Relaxed structures: CoIrSi4

In CoIrSi4, one Ir atom in 4 was replaced by Cu, Pt or Au. All runs used one cell of 24 atoms, in which the atoms and the lattice relaxed.

Cu substituting for Ir in CoIrSi4 (P4/mmm), 1 in 4, relaxed in r2SCAN (VASP):
{"group": "I4/mmm", "cell": {"a": 7.619, "c": 11.318}, "sites": [["Co", "8f", 0.25, 0.25, 0.25], ["Cu", "2a", 0, 0, 0], ["Ir", "2b", 0, 0, 0.5], ["Ir", "4c", 0, 0.5, 0], ["Si", "16n", 0, 0.2487, 0.1344], ["Si", "16n", 0, 0.2497, 0.3645]]}

Cu substituting for Ir in CoIrSi4 (P4/mmm), 1 in 4, relaxed in PBEsol (VASP):
{"group": "I4/mmm", "cell": {"a": 7.624, "c": 11.325}, "sites": [["Co", "8f", 0.25, 0.25, 0.25], ["Cu", "2b", 0, 0, 0.5], ["Ir", "2a", 0, 0, 0], ["Ir", "4c", 0, 0.5, 0], ["Si", "16n", 0, 0.2487, 0.3657], ["Si", "16n", 0, 0.2498, 0.1353]]}

Pt substituting for Ir in CoIrSi4 (P4/mmm), 1 in 4, relaxed in r2SCAN (VASP):
{"group": "I4/mmm", "cell": {"a": 7.617, "c": 11.467}, "sites": [["Co", "8f", 0.25, 0.25, 0.25], ["Ir", "2b", 0, 0, 0.5], ["Ir", "4c", 0, 0.5, 0], ["Pt", "2a", 0, 0, 0], ["Si", "16n", 0, 0.2496, 0.3646], ["Si", "16n", 0, 0.2527, 0.1375]]}

Pt substituting for Ir in CoIrSi4 (P4/mmm), 1 in 4, relaxed in PBEsol (VASP):
{"group": "I4/mmm", "cell": {"a": 7.627, "c": 11.456}, "sites": [["Co", "8f", 0.25, 0.25, 0.25], ["Ir", "2b", 0, 0, 0.5], ["Ir", "4c", 0, 0.5, 0], ["Pt", "2a", 0, 0, 0], ["Si", "16n", 0, 0.2496, 0.3648], ["Si", "16n", 0, 0.2527, 0.1373]]}

Au substituting for Ir in CoIrSi4 (P4/mmm), 1 in 4, relaxed in r2SCAN (VASP):
{"group": "I4/mmm", "cell": {"a": 7.648, "c": 11.515}, "sites": [["Au", "2a", 0, 0, 0], ["Co", "8f", 0.25, 0.25, 0.25], ["Ir", "2b", 0, 0, 0.5], ["Ir", "4c", 0, 0.5, 0], ["Si", "16n", 0, 0.2487, 0.3659], ["Si", "16n", 0, 0.2572, 0.14]]}

Au substituting for Ir in CoIrSi4 (P4/mmm), 1 in 4, relaxed in PBEsol (VASP):
{"group": "I4/mmm", "cell": {"a": 7.657, "c": 11.494}, "sites": [["Au", "2b", 0, 0, 0.5], ["Co", "8f", 0.25, 0.25, 0.25], ["Ir", "2a", 0, 0, 0], ["Ir", "4c", 0, 0.5, 0], ["Si", "16n", 0, 0.2488, 0.134], ["Si", "16n", 0, 0.2571, 0.3603]]}
